Relaxed structures: Hf4Zr3C2N5

In Hf4Zr3C2N5, one C atom in 6 (next to 3 Hf and 3 Zr) was replaced by B, P or S. All runs used one cell of 42 atoms, in which the atoms and the lattice relaxed.

Hf4Zr3C2N5 (Cm), relaxed in r2SCAN:
{"group": "Cm", "cell": {"a": 5.623, "b": 3.246, "c": 18.612, "beta": 95.73}, "sites": [["C", "2a", 0.2153, 0, 0.6459], ["C", "2a", 0.4995, 0, 0.4984], ["Hf", "2a", 0.071, 0.5, 0.7134], ["Hf", "2a", 0.2143, 0.5, 0.1429], ["Hf", "2a", 0.3571, 0.5, 0.5714], ["Hf", "2a", 0.4276, 0, 0.2828], ["N", "2a", 0.0711, 0, 0.2132], ["N", "2a", 0.1432, 0.5, 0.9297], ["N", "2a", 0.2835, 0.5, 0.3503], ["N", "2a", 0.3584, 0, 0.075], ["N", "2a", 0.4291, 0.5, 0.7875], ["Zr", "2a", 0.0002, 0, 0.0006], ["Zr", "2a", 0.143, 0, 0.4287], ["Zr", "2a", 0.2868, 0, 0.8602]]}

Hf4Zr3C2N5 (Cm), relaxed in PBEsol:
{"group": "Cm", "cell": {"a": 5.586, "b": 3.225, "c": 18.485, "beta": 95.74}, "sites": [["C", "2a", 0.2152, 0, 0.6456], ["C", "2a", 0.4995, 0, 0.4985], ["Hf", "2a", 0.0713, 0.5, 0.7139], ["Hf", "2a", 0.2143, 0.5, 0.1429], ["Hf", "2a", 0.3571, 0.5, 0.5714], ["Hf", "2a", 0.4277, 0, 0.283], ["N", "2a", 0.0711, 0, 0.2131], ["N", "2a", 0.1433, 0.5, 0.9299], ["N", "2a", 0.2838, 0.5, 0.3511], ["N", "2a", 0.3582, 0, 0.0744], ["N", "2a", 0.4291, 0.5, 0.7875], ["Zr", "2a", 0.0002, 0, 0.0007], ["Zr", "2a", 0.1427, 0, 0.4282], ["Zr", "2a", 0.2866, 0, 0.8599]]}

Hf4Zr3C2N5 (Cm), relaxed in r2SCAN+D3(BJ):
{"group": "Cm", "cell": {"a": 5.605, "b": 3.236, "c": 18.553, "beta": 95.74}, "sites": [["C", "2a", 0.2152, 0, 0.6459], ["C", "2a", 0.4995, 0, 0.4984], ["Hf", "2a", 0.0711, 0.5, 0.7136], ["Hf", "2a", 0.2143, 0.5, 0.1429], ["Hf", "2a", 0.3571, 0.5, 0.5714], ["Hf", "2a", 0.4276, 0, 0.2828], ["N", "2a", 0.0711, 0, 0.2132], ["N", "2a", 0.1432, 0.5, 0.9297], ["N", "2a", 0.2836, 0.5, 0.3504], ["N", "2a", 0.3583, 0, 0.075], ["N", "2a", 0.4291, 0.5, 0.7875], ["Zr", "2a", 0.0002, 0, 0.0006], ["Zr", "2a", 0.1429, 0, 0.4286], ["Zr", "2a", 0.2867, 0, 0.8601]]}

B substituting for C (next to 3 Hf and 3 Zr) in Hf4Zr3C2N5 (Cm), 1 in 6, relaxed in r2SCAN:
42
Lattice="-4.8785 2.817 0.0007 -0.0004 5.6334 -0.0007 -1.6223 -0.9366 -18.5611" pbc="T T T"
N -1.622 0.941 -17.258
N -3.249 3.757 -17.257
N -4.876 6.575 -17.257
Zr -4.876 2.819 -15.977
Zr -1.623 2.818 -15.978
Zr -3.249 5.636 -15.979
N -3.248 1.879 -14.631
N -4.878 4.695 -14.631
N -1.623 4.698 -14.632
Hf -3.25 3.758 -13.256
Hf -4.876 6.574 -13.256
Hf -1.624 0.94 -13.245
C -4.875 2.818 -12.012
C -1.624 2.819 -12.013
C -3.251 5.634 -12.013
Hf -3.272 1.892 -10.623
Hf -4.854 4.709 -10.622
Hf -1.624 4.67 -10.623
B -1.624 0.94 -9.252
C -3.25 3.757 -9.253
C -4.877 6.574 -9.253
Zr -1.625 2.836 -7.95
Zr -3.267 5.625 -7.951
Zr -4.861 2.809 -7.95
N -3.253 1.88 -6.471
N -4.875 4.697 -6.471
N -1.625 4.693 -6.472
Hf -1.625 0.94 -5.235
Hf -3.251 3.756 -5.234
Hf -4.878 6.573 -5.234
N -4.878 2.818 -3.948
N -1.625 2.817 -3.948
N -3.252 5.634 -3.948
Hf -3.252 1.879 -2.64
Hf -4.878 4.695 -2.64
Hf -1.626 4.695 -2.641
N -1.626 0.939 -1.389
N -3.252 3.756 -1.387
N -4.879 6.573 -1.387
Zr -4.879 2.817 -0.007
Zr -1.626 2.817 -0.008
Zr -3.253 5.634 -0.008

B substituting for C (next to 3 Hf and 3 Zr) in Hf4Zr3C2N5 (Cm), 1 in 6, relaxed in PBEsol:
42
Lattice="-4.8456 2.7981 0.0005 -0.0004 5.5955 -0.0005 -1.6122 -0.9308 -18.4293" pbc="T T T"
N -1.612 0.934 -17.139
N -3.228 3.731 -17.139
N -4.844 6.53 -17.139
Zr -4.844 2.8 -15.858
Zr -1.613 2.799 -15.859
Zr -3.227 5.598 -15.861
N -3.226 1.866 -14.525
N -4.846 4.663 -14.525
N -1.613 4.666 -14.526
Hf -1.613 0.934 -13.16
Hf -3.228 3.732 -13.171
Hf -4.843 6.53 -13.171
C -4.844 2.799 -11.917
C -1.614 2.799 -11.918
C -3.229 5.597 -11.918
Hf -1.614 4.634 -10.551
Hf -3.254 1.881 -10.55
Hf -4.818 4.679 -10.55
B -1.614 0.934 -9.188
C -3.229 3.731 -9.19
C -4.844 6.529 -9.19
Zr -4.824 2.787 -7.879
Zr -1.614 2.822 -7.879
Zr -3.25 5.585 -7.879
N -3.231 1.867 -6.444
N -4.843 4.665 -6.443
N -1.614 4.661 -6.445
Hf -1.614 0.933 -5.202
Hf -3.23 3.731 -5.199
Hf -4.845 6.529 -5.199
N -4.845 2.799 -3.919
N -1.614 2.798 -3.919
N -3.23 5.596 -3.92
Hf -3.23 1.866 -2.623
Hf -4.846 4.663 -2.623
Hf -1.615 4.663 -2.624
N -1.615 0.933 -1.368
N -3.23 3.731 -1.366
N -4.846 6.529 -1.366
Zr -4.846 2.798 -0.009
Zr -1.615 2.798 -0.01
Zr -3.231 5.596 -0.01

P substituting for C (next to 3 Hf and 3 Zr) in Hf4Zr3C2N5 (Cm), 1 in 6, relaxed in r2SCAN:
42
Lattice="-4.9025 2.8303 0.0014 0.0001 5.6608 -0.0014 -1.6261 -0.9389 -18.6272" pbc="T T T"
N -1.628 0.947 -17.335
N -3.261 3.779 -17.333
N -4.894 6.608 -17.333
Zr -4.899 2.836 -16.047
Zr -1.627 2.83 -16.048
Zr -3.257 5.667 -16.047
N -3.264 1.889 -14.708
N -4.893 4.723 -14.708
N -1.63 4.72 -14.709
Hf -3.262 3.777 -13.37
Hf -4.896 6.608 -13.37
Hf -1.629 0.947 -13.342
C -4.905 2.838 -12.091
C -1.629 2.824 -12.092
C -3.255 5.668 -12.091
Hf -3.355 1.943 -10.736
Hf -1.629 4.614 -10.737
Hf -4.805 4.773 -10.735
P -1.63 0.946 -9.275
C -3.264 3.777 -9.303
C -4.898 6.606 -9.303
Zr -4.778 2.759 -7.877
Zr -1.633 2.974 -7.878
Zr -3.387 5.592 -7.877
N -3.256 1.883 -6.451
N -1.631 4.73 -6.452
N -4.908 4.714 -6.45
Hf -1.632 0.944 -5.256
Hf -3.265 3.775 -5.209
Hf -4.9 6.606 -5.209
N -4.902 2.832 -3.924
N -1.632 2.829 -3.925
N -3.265 5.662 -3.925
Hf -3.263 1.885 -2.623
Hf -4.905 4.716 -2.624
Hf -1.633 4.722 -2.624
N -1.634 0.943 -1.384
N -3.267 3.774 -1.388
N -4.901 6.605 -1.388
Zr -4.902 2.832 -0.016
Zr -1.633 2.83 -0.018
Zr -3.27 5.66 -0.017

P substituting for C (next to 3 Hf and 3 Zr) in Hf4Zr3C2N5 (Cm), 1 in 6, relaxed in PBEsol:
42
Lattice="-4.8688 2.8111 0.0012 -0.0001 5.6221 -0.0012 -1.6161 -0.9331 -18.5024" pbc="T T T"
N -1.617 0.94 -17.221
N -3.24 3.753 -17.219
N -4.862 6.562 -17.219
Zr -4.866 2.816 -15.935
Zr -1.617 2.811 -15.936
Zr -3.237 5.627 -15.936
N -3.242 1.876 -14.611
N -4.861 4.69 -14.611
N -1.619 4.687 -14.612
Hf -1.618 0.94 -13.267
Hf -3.241 3.751 -13.288
Hf -4.864 6.562 -13.288
C -4.875 2.82 -12.004
C -1.619 2.801 -12.006
C -3.231 5.631 -12.005
Hf -3.331 1.928 -10.668
Hf -1.619 4.584 -10.669
Hf -4.775 4.74 -10.667
P -1.619 0.939 -9.22
C -3.243 3.751 -9.237
C -4.865 6.561 -9.237
Zr -4.753 2.745 -7.815
Zr -1.622 2.944 -7.816
Zr -3.357 5.558 -7.815
N -3.232 1.869 -6.424
N -4.877 4.68 -6.423
N -1.62 4.699 -6.425
Hf -1.621 0.938 -5.217
Hf -3.243 3.749 -5.174
Hf -4.867 6.561 -5.174
N -4.868 2.813 -3.896
N -1.621 2.811 -3.897
N -3.244 5.623 -3.897
Hf -3.242 1.873 -2.606
Hf -4.871 4.684 -2.606
Hf -1.622 4.69 -2.607
N -1.623 0.937 -1.362
N -3.245 3.748 -1.366
N -4.868 6.56 -1.366
Zr -4.868 2.812 -0.017
Zr -1.622 2.811 -0.018
Zr -3.247 5.621 -0.017

S substituting for C (next to 3 Hf and 3 Zr) in Hf4Zr3C2N5 (Cm), 1 in 6, relaxed in r2SCAN:
42
Lattice="-4.8983 2.8276 0.0009 0.0003 5.6558 -0.0009 -1.6279 -0.9399 -18.6158" pbc="T T T"
N -1.63 0.944 -17.326
N -3.261 3.774 -17.32
N -4.892 6.6 -17.32
Zr -4.901 2.836 -16.034
Zr -1.627 2.821 -16.035
Zr -3.254 5.662 -16.031
N -3.265 1.888 -14.695
N -4.89 4.718 -14.694
N -1.63 4.712 -14.696
Hf -3.262 3.772 -13.369
Hf -4.895 6.6 -13.369
Hf -1.629 0.945 -13.326
C -4.907 2.837 -12.068
C -1.629 2.816 -12.068
C -3.25 5.665 -12.068
Hf -3.371 1.949 -10.738
Hf -1.629 4.59 -10.739
Hf -4.787 4.777 -10.737
S -1.63 0.944 -9.253
C -3.263 3.772 -9.308
C -4.896 6.6 -9.308
Zr -4.746 2.74 -7.848
Zr -1.632 3.003 -7.848
Zr -3.412 5.571 -7.845
N -3.24 1.873 -6.462
N -4.921 4.7 -6.462
N -1.63 4.741 -6.463
Hf -1.631 0.944 -5.276
Hf -3.263 3.77 -5.213
Hf -4.897 6.601 -5.213
N -4.901 2.831 -3.924
N -1.631 2.824 -3.924
N -3.261 5.658 -3.925
Hf -3.262 1.883 -2.623
Hf -4.901 4.712 -2.625
Hf -1.632 4.717 -2.623
N -1.633 0.942 -1.389
N -3.264 3.77 -1.392
N -4.898 6.599 -1.392
Zr -4.899 2.831 -0.019
Zr -1.63 2.826 -0.02
Zr -3.268 5.654 -0.02

S substituting for C (next to 3 Hf and 3 Zr) in Hf4Zr3C2N5 (Cm), 1 in 6, relaxed in PBEsol:
42
Lattice="-4.865 2.8087 0.001 0.0001 5.6175 -0.001 -1.6161 -0.9331 -18.4869" pbc="T T T"
N -1.618 0.938 -17.208
N -3.238 3.749 -17.203
N -4.859 6.556 -17.203
Zr -4.866 2.815 -15.919
Zr -1.616 2.805 -15.92
Zr -3.233 5.623 -15.917
N -3.242 1.876 -14.594
N -4.857 4.686 -14.594
N -1.618 4.68 -14.595
Hf -3.239 3.747 -13.281
Hf -4.861 6.556 -13.281
Hf -1.617 0.939 -13.248
C -4.875 2.819 -11.98
C -1.618 2.795 -11.981
C -3.226 5.628 -11.98
Hf -3.341 1.933 -10.664
Hf -1.618 4.567 -10.665
Hf -4.761 4.741 -10.664
S -1.619 0.938 -9.197
C -3.24 3.747 -9.236
C -4.862 6.556 -9.236
Zr -4.728 2.731 -7.79
Zr -1.62 2.967 -7.791
Zr -3.375 5.541 -7.788
N -3.22 1.862 -6.433
N -4.884 4.67 -6.433
N -1.619 4.706 -6.434
Hf -1.619 0.937 -5.234
Hf -3.241 3.745 -5.177
Hf -4.864 6.556 -5.177
N -4.867 2.811 -3.895
N -1.62 2.806 -3.896
N -3.24 5.62 -3.897
Hf -3.24 1.871 -2.606
Hf -4.867 4.68 -2.608
Hf -1.621 4.685 -2.607
N -1.622 0.936 -1.367
N -3.243 3.745 -1.369
N -4.864 6.554 -1.369
Zr -4.865 2.81 -0.018
Zr -1.62 2.807 -0.019
Zr -3.245 5.616 -0.019

S substituting for C (next to 3 Hf and 3 Zr) in Hf4Zr3C2N5 (Cm), 1 in 6, relaxed in r2SCAN+D3(BJ):
42
Lattice="-4.882 2.8182 0.0009 0.0003 5.637 -0.0009 -1.6223 -0.9366 -18.5546" pbc="T T T"
N -1.624 0.941 -17.27
N -3.25 3.762 -17.264
N -4.876 6.578 -17.264
Zr -4.884 2.826 -15.981
Zr -1.621 2.812 -15.982
Zr -3.244 5.643 -15.978
N -3.254 1.882 -14.646
N -4.874 4.702 -14.645
N -1.624 4.696 -14.647
Hf -1.623 0.942 -13.284
Hf -3.251 3.76 -13.326
Hf -4.878 6.578 -13.326
C -4.891 2.827 -12.027
C -1.624 2.806 -12.028
C -3.239 5.646 -12.028
Hf -3.358 1.942 -10.702
Hf -1.624 4.576 -10.703
Hf -4.772 4.76 -10.701
C -3.252 3.759 -9.277
C -4.879 6.578 -9.277
S -1.625 0.941 -9.223
Zr -4.733 2.733 -7.821
Zr -1.627 2.99 -7.822
Zr -3.398 5.554 -7.819
N -3.229 1.867 -6.442
N -4.905 4.684 -6.442
N -1.625 4.726 -6.443
Hf -1.626 0.94 -5.256
Hf -3.252 3.758 -5.196
Hf -4.881 6.579 -5.196
N -4.885 2.821 -3.911
N -1.626 2.814 -3.911
N -3.25 5.639 -3.913
Hf -3.251 1.877 -2.615
Hf -4.884 4.696 -2.617
Hf -1.627 4.701 -2.616
N -1.628 0.939 -1.383
N -3.254 3.758 -1.386
N -4.881 6.577 -1.386
Zr -4.883 2.821 -0.019
Zr -1.625 2.816 -0.02
Zr -3.257 5.635 -0.021
